Computed properties of Mg3Y3AuCu2 (P-62m)

The starting structure is a calculated one from the Open Quantum Materials Database.

How was it computed?
The geometry is from r2SCAN (our DFT code, 500 eV cutoff) under symmetry constraints. Single-point runs followed with the hybrid HSE06 (our DFT code). Values from PBEsol (our DFT code) and the machine-learned potential PET-OMAD-S follow a separate relaxation.

Computing times, on virtual CPUs of a shared AMD EPYC server
Method | k-points | One run
r2SCAN (our DFT code) | 5×5×8 | 59 s on 1 CPU
r2SCAN (VASP) | 5×5×8 | not given
PBEsol (our DFT code) | 5×5×8 | 32 s on 1 CPU
r2SCAN+SOC (our DFT code) | 5×5×8 | 67 s on 2 CPUs
v2-sregTM (VASP) | 5×5×8 | not given
HSE06 (our DFT code) | 5×5×8 | 73 s on 6 CPUs
HSE12 (our DFT code) | 5×5×8 | 67 s on 6 CPUs
PET-OMAD-S | n/a | under 1 s on 1 CPU
One run is the wall time to compute the 9-atom cell from scratch, at fixed geometry with those k-points, plus any analysis of its bands, orbitals and charges, which differs between methods.

HSE06 tends to make a metal's bands too wide and its moments too large, so a GGA is often nearer to measurement. The density of states is a broadened average over interpolated bands, and can be 20% or more from the value at the Fermi level itself.

What does the calculation predict?
Property | Method and value
Formation energy (eV/atom) | r2SCAN gives −0.382, PBEsol gives −0.354, PET-OMAD-S gives −0.357
Volume per atom (Å³) | r2SCAN gives 21.83, PBEsol gives 21.20, PET-OMAD-S gives 21.20
Bulk modulus (GPa) | PBEsol gives 68, PET-OMAD-S gives 63
Density of states at E_F (states/eV per atom) | r2SCAN gives 0.85, HSE06 gives 0.72, PBEsol gives 0.89
Shear modulus (GPa) | PBEsol gives 23, PET-OMAD-S gives 21
Debye temperature from elasticity (K) | PBEsol gives 240, PET-OMAD-S gives 230
Highest phonon at Γ (cm⁻¹) | PBEsol gives 281, PET-OMAD-S gives 274

It has no band gap in r2SCAN. It has none in HSE06 or HSE12 either.

What is known of its stability?
At 0 K, PBEsol finds no imaginary vibration at the zone centre.

Where are the atoms?
Hexagonal, P-62m (No. 189), with a = 7.472 Å, c = 4.063 Å
Mg 3g (0, 0.2476, 1/2)
Cu 2d (1/3, 2/3, 1/2)
Y 3f (0, 0.5850, 0)
Au 1a (0, 0, 0)